Relaxed structures: Au8Zn2Ga

In Au8Zn2Ga, every Ga atom was replaced by Mg, Al or Tl. Each began in the structure of Au8Zn2Ga, and the atoms and the lattice relaxed within its symmetry.

Au8Zn2Ga (C2/m), relaxed in PBEsol (our DFT code):
{"group": "C2/m", "cell": {"a": 14.247, "b": 4.079, "c": 6.51, "beta": 108.1}, "sites": [["Au", "4i", 0.0395, 0.5, 0.734], ["Au", "4i", 0.1005, 0, 0.4565], ["Au", "4i", 0.155, 0.5, 0.2179], ["Au", "4i", 0.1746, 0, 0.9265], ["Ga", "2a", 0, 0, 0], ["Zn", "4i", 0.2156, 0.5, 0.6528]]}

Au8Zn2Ga (C2/m), relaxed in SOGGA11 (VASP):
{"group": "C2/m", "cell": {"a": 14.457, "b": 4.115, "c": 6.562, "beta": 108.09}, "sites": [["Au", "4i", 0.0431, 0.5, 0.7276], ["Au", "4i", 0.0991, 0, 0.4495], ["Au", "4i", 0.1468, 0.5, 0.2021], ["Au", "4i", 0.177, 0, 0.9196], ["Ga", "2a", 0, 0, 0], ["Zn", "4i", 0.2195, 0.5, 0.6465]]}

Au8Zn2Ga (C2/m), relaxed in HSE06 (our DFT code):
{"group": "C2/m", "cell": {"a": 14.352, "b": 4.184, "c": 6.496, "beta": 108.16}, "sites": [["Au", "4i", 0.0402, 0.5, 0.7329], ["Au", "4i", 0.1, 0, 0.451], ["Au", "4i", 0.1533, 0.5, 0.2121], ["Au", "4i", 0.1744, 0, 0.9233], ["Ga", "2a", 0, 0, 0], ["Zn", "4i", 0.2161, 0.5, 0.6508]]}

Au8Zn2Ga (C2/m), relaxed in HISS (our DFT code):
{"group": "C2/m", "cell": {"a": 14.281, "b": 4.186, "c": 6.477, "beta": 108.15}, "sites": [["Au", "4i", 0.0401, 0.5, 0.7331], ["Au", "4i", 0.1001, 0, 0.4511], ["Au", "4i", 0.1535, 0.5, 0.2121], ["Au", "4i", 0.1741, 0, 0.9237], ["Ga", "2a", 0, 0, 0], ["Zn", "4i", 0.216, 0.5, 0.6506]]}

Au8Zn2Mg (C2/m), relaxed in SOGGA11 (VASP):
{"group": "C2/m", "cell": {"a": 14.68, "b": 4.036, "c": 6.623, "beta": 108.25}, "sites": [["Au", "4i", 0.0433, 0.5, 0.7278], ["Au", "4i", 0.1001, 0, 0.4543], ["Au", "4i", 0.1431, 0.5, 0.1989], ["Au", "4i", 0.1791, 0, 0.9188], ["Mg", "2a", 0, 0, 0], ["Zn", "4i", 0.2209, 0.5, 0.6485]]}

Au8Zn2Mg (C2/m), relaxed in r2SCAN (our DFT code):
{"group": "C2/m", "cell": {"a": 14.618, "b": 4.039, "c": 6.661, "beta": 109.66}, "sites": [["Au", "4i", 0.0399, 0.5, 0.7319], ["Au", "4i", 0.1032, 0, 0.4578], ["Au", "4i", 0.1496, 0.5, 0.2118], ["Au", "4i", 0.177, 0, 0.922], ["Mg", "2a", 0, 0, 0], ["Zn", "4i", 0.2167, 0.5, 0.6572]]}

Au8Zn2Mg (C2/m), relaxed in HSE06 (our DFT code):
{"group": "C2/m", "cell": {"a": 14.629, "b": 4.053, "c": 6.649, "beta": 109.04}, "sites": [["Au", "4i", 0.0421, 0.5, 0.73], ["Au", "4i", 0.1012, 0, 0.4565], ["Au", "4i", 0.1461, 0.5, 0.2053], ["Au", "4i", 0.1784, 0, 0.9211], ["Mg", "2a", 0, 0, 0], ["Zn", "4i", 0.2188, 0.5, 0.6524]]}

Au8Zn2Mg (C2/m), relaxed in HISS (our DFT code):
{"group": "C2/m", "cell": {"a": 14.591, "b": 4.048, "c": 6.641, "beta": 109.08}, "sites": [["Au", "4i", 0.0422, 0.5, 0.7298], ["Au", "4i", 0.1013, 0, 0.4572], ["Au", "4i", 0.1464, 0.5, 0.206], ["Au", "4i", 0.1786, 0, 0.9212], ["Mg", "2a", 0, 0, 0], ["Zn", "4i", 0.2188, 0.5, 0.6526]]}

Au8Zn2Al (C2/m), relaxed in SOGGA11 (VASP):
{"group": "C2/m", "cell": {"a": 14.477, "b": 4.109, "c": 6.489, "beta": 107.75}, "sites": [["Al", "2a", 0, 0, 0], ["Au", "4i", 0.0387, 0.5, 0.7394], ["Au", "4i", 0.0974, 0, 0.4437], ["Au", "4i", 0.1503, 0.5, 0.2044], ["Au", "4i", 0.1736, 0, 0.9171], ["Zn", "4i", 0.2157, 0.5, 0.65]]}

Au8Zn2Al (C2/m), relaxed in HSE06 (our DFT code):
{"group": "C2/m", "cell": {"a": 14.408, "b": 4.134, "c": 6.496, "beta": 108.13}, "sites": [["Al", "2a", 0, 0, 0], ["Au", "4i", 0.0387, 0.5, 0.7385], ["Au", "4i", 0.0992, 0, 0.4487], ["Au", "4i", 0.1516, 0.5, 0.2087], ["Au", "4i", 0.174, 0, 0.921], ["Zn", "4i", 0.2155, 0.5, 0.6519]]}

Au8Zn2Al (C2/m), relaxed in HISS (our DFT code):
{"group": "C2/m", "cell": {"a": 14.352, "b": 4.123, "c": 6.497, "beta": 108.3}, "sites": [["Al", "2a", 0, 0, 0], ["Au", "4i", 0.0397, 0.5, 0.7361], ["Au", "4i", 0.0997, 0, 0.45], ["Au", "4i", 0.1496, 0.5, 0.206], ["Au", "4i", 0.1749, 0, 0.9212], ["Zn", "4i", 0.2166, 0.5, 0.6505]]}

Au8Zn2Tl (C2/m), relaxed in SOGGA11 (VASP):
{"group": "C2/m", "cell": {"a": 17.867, "b": 3.281, "c": 7.324, "beta": 111.2}, "sites": [["Au", "4i", 0.0554, 0.5, 0.7232], ["Au", "4i", 0.0835, 0, 0.4329], ["Au", "4i", 0.1756, 0.5, 0.2874], ["Au", "4i", 0.1797, 0, 0.9734], ["Tl", "2a", 0, 0, 0], ["Zn", "4i", 0.1999, 0.5, 0.6764]]}

Au8Zn2Tl (C2/m), relaxed in r2SCAN (our DFT code):
{"group": "C2/m", "cell": {"a": 18.302, "b": 3.206, "c": 7.346, "beta": 112.57}, "sites": [["Au", "4i", 0.0514, 0.5, 0.7151], ["Au", "4i", 0.0889, 0, 0.4294], ["Au", "4i", 0.1754, 0, 0.9838], ["Au", "4i", 0.1932, 0.5, 0.3215], ["Tl", "2a", 0, 0, 0], ["Zn", "4i", 0.1937, 0.5, 0.6979]]}

Au8Zn2Tl (C2/m), relaxed in HSE06 (our DFT code):
{"group": "C2/m", "cell": {"a": 18.416, "b": 3.186, "c": 7.366, "beta": 112.23}, "sites": [["Au", "4i", 0.0516, 0.5, 0.7189], ["Au", "4i", 0.0873, 0, 0.4309], ["Au", "4i", 0.1762, 0, 0.9854], ["Au", "4i", 0.1921, 0.5, 0.3228], ["Tl", "2a", 0, 0, 0], ["Zn", "4i", 0.1936, 0.5, 0.697]]}

Au8Zn2Tl (C2/m), relaxed in HISS (our DFT code):
{"group": "C2/m", "cell": {"a": 18.409, "b": 3.166, "c": 7.342, "beta": 111.91}, "sites": [["Au", "4i", 0.0514, 0.5, 0.7215], ["Au", "4i", 0.0872, 0, 0.4321], ["Au", "4i", 0.1767, 0, 0.9864], ["Au", "4i", 0.193, 0.5, 0.3249], ["Tl", "2a", 0, 0, 0], ["Zn", "4i", 0.1931, 0.5, 0.6974]]}

Au8Zn2Mg (C2/m), held on the lattice of Au8Zn2Ga, relaxed in PBEsol (our DFT code) (doubtful):
{"group": "C2/m", "cell": {"a": 14.247, "b": 4.079, "c": 6.51, "beta": 108.1}, "sites": [["Au", "4i", 0.0447, 0.5, 0.7287], ["Au", "4i", 0.1014, 0, 0.4586], ["Au", "4i", 0.1448, 0.5, 0.2046], ["Au", "4i", 0.1793, 0, 0.9245], ["Mg", "2a", 0, 0, 0], ["Zn", "4i", 0.221, 0.5, 0.6479]]}

Au8Zn2Mg (C2/m), held on the lattice of Au8Zn2Ga, relaxed in SOGGA11 (VASP):
{"group": "C2/m", "cell": {"a": 14.456, "b": 4.117, "c": 6.558, "beta": 108.11}, "sites": [["Au", "4i", 0.0444, 0.5, 0.7279], ["Au", "4i", 0.1004, 0, 0.4548], ["Au", "4i", 0.1422, 0.5, 0.198], ["Au", "4i", 0.1795, 0, 0.9204], ["Mg", "2a", 0, 0, 0], ["Zn", "4i", 0.2216, 0.5, 0.6469]]}

Au8Zn2Mg (C2/m), held on the lattice of Au8Zn2Ga, relaxed in r2SCAN (our DFT code):
{"group": "C2/m", "cell": {"a": 14.691, "b": 4.036, "c": 6.511, "beta": 104.87}, "sites": [["Au", "4i", 0.0421, 0.5, 0.7259], ["Au", "4i", 0.1068, 0, 0.4629], ["Au", "4i", 0.1426, 0.5, 0.1988], ["Au", "4i", 0.1784, 0, 0.9184], ["Mg", "2a", 0, 0, 0], ["Zn", "4i", 0.2211, 0.5, 0.6572]]}

Au8Zn2Mg (C2/m), held on the lattice of Au8Zn2Ga, relaxed in HSE06 (our DFT code):
{"group": "C2/m", "cell": {"a": 14.356, "b": 4.182, "c": 6.501, "beta": 108.25}, "sites": [["Au", "4i", 0.0452, 0.5, 0.7295], ["Au", "4i", 0.1008, 0, 0.4564], ["Au", "4i", 0.1438, 0.5, 0.2026], ["Au", "4i", 0.1794, 0, 0.9248], ["Mg", "2a", 0, 0, 0], ["Zn", "4i", 0.2207, 0.5, 0.6469]]}

Au8Zn2Mg (C2/m), held on the lattice of Au8Zn2Ga, relaxed in HISS (our DFT code):
{"group": "C2/m", "cell": {"a": 14.277, "b": 4.187, "c": 6.479, "beta": 108.19}, "sites": [["Au", "4i", 0.0458, 0.5, 0.7294], ["Au", "4i", 0.1009, 0, 0.4571], ["Au", "4i", 0.1438, 0.5, 0.2031], ["Au", "4i", 0.1797, 0, 0.9256], ["Mg", "2a", 0, 0, 0], ["Zn", "4i", 0.221, 0.5, 0.6463]]}
